Crystal record: Ge2VAsS5 (P3m1)

This crystal was modelled from Ge2VSbTe5 (P3m1; itself made from Ge2Sb2Te5 by substitution) by replacing Te by S, then replacing Sb by As.

We optimised the atoms and lattice with plane-wave rVV10 in the DFT code, keeping the symmetry.

Computing times, on virtual CPUs of a shared Intel Xeon (Granite Rapids) server
Method | k-points | One run
rVV10 | 10×10×2 | 2 min on 2 CPUs
One run is the wall time to compute the 9-atom cell from scratch, at fixed geometry with those k-points, plus any analysis of its bands, orbitals and charges, which differs between methods.

A machine-learned potential finds that this structure, once disturbed, distorts and gains at least 32 meV per atom. The formation energy's elemental references include the S8 molecule. Bulk Ge2VAsS5 was computed with parallel spins. At its relaxed geometry under rVV10, the lower of two antiparallel starts ends within 15 meV per magnetic atom, so the true order is left open. The geometry comes from the rVV10 functional, which tends to make lattice constants too large, by up to about 3%.

The crystal is trigonal (P3m1). Its primitive cell in POSCAR format:
Ge2VAsS5
1.0
3.7263 0 0
-1.8632 3.2271 0
0 0 15.0146
V Ge As S
1 2 1 5
Direct
0 0 0.6718
0.3333 0.6667 0.8889
0.6667 0.3333 0.1098
0 0 0.3342
0 0 0.9914
0.6667 0.3333 0.772
0.3333 0.6667 0.2109
0.3333 0.6667 0.6005
0.6667 0.3333 0.4205

V has 6 S at 2.40 to 2.62 Å; Ge has 6 S at 2.63 to 2.79 Å; As has 6 S at 2.51 to 2.84 Å.

Property | rVV10
Formation energy (eV/atom) | −0.461
Spin moment per atom (μB) | 0.22
Volume per atom (Å³) | 20.06

It has no band gap in rVV10. r2SCAN in a DFT program has no result, as it didn't converge within the allowed steps.